Computed properties of Co3NiPd4 (R-3m)

This crystal was built from CoPd (R-3m; itself made from Co by substitution) by replacing 25% of the Co by Ni in an ordered pattern.

How was it computed?
Structure relaxed by PBEsol in the program VASP. Relaxed separately: the machine-learned potential SevenNet-0.

Computing times, on virtual CPUs of a shared server
Method | k-points | One run
PBEsol (VASP) | 9×9×9 | 2.3 min on 6 CPUs
SevenNet-0 | n/a | under 1 s on 1 CPU
One run is the wall time to compute the 8-atom cell from scratch, at fixed geometry with those k-points, plus any analysis of its bands, orbitals and charges, which differs between methods.

The density of states is a broadened average over interpolated bands, and can be 20% or more from the value at the Fermi level itself. The spins were started parallel, and another order may lie lower.

Where are the atoms?
The crystal is trigonal (R-3m). Its primitive cell in fractional coordinates:
a, b, c = 5.196, 5.196, 5.196 Å; α, β, γ = 118.81°, 61.19°, 118.81°
Ni 0.5 0 0
Co 0.5 0.5 0.5
Co 0 0 0.5
Co 0 0.5 0
Pd 0 0 0
Pd 0 0.5 0.5
Pd 0.5 0 0.5
Pd 0.5 0.5 0

What does the calculation predict?
Formation energy (eV/atom): PBEsol gives 0.101, SevenNet-0 gives 0.090
Spin moment per atom (μB): PBEsol gives 0.96
Volume per atom (Å³): PBEsol gives 12.73, SevenNet-0 gives 13.43
Bulk modulus (GPa): SevenNet-0 gives 165
Density of states within 0.4 eV of E_F (states/eV per atom): PBEsol gives 1.24

It has no band gap in PBEsol, and the states at the Fermi level are mainly Co d and Pd d.

What is known of its stability?
At 0 K, SevenNet-0 finds no imaginary vibration in a supercell of 64 atoms. In PBEsol it is unstable against its elements.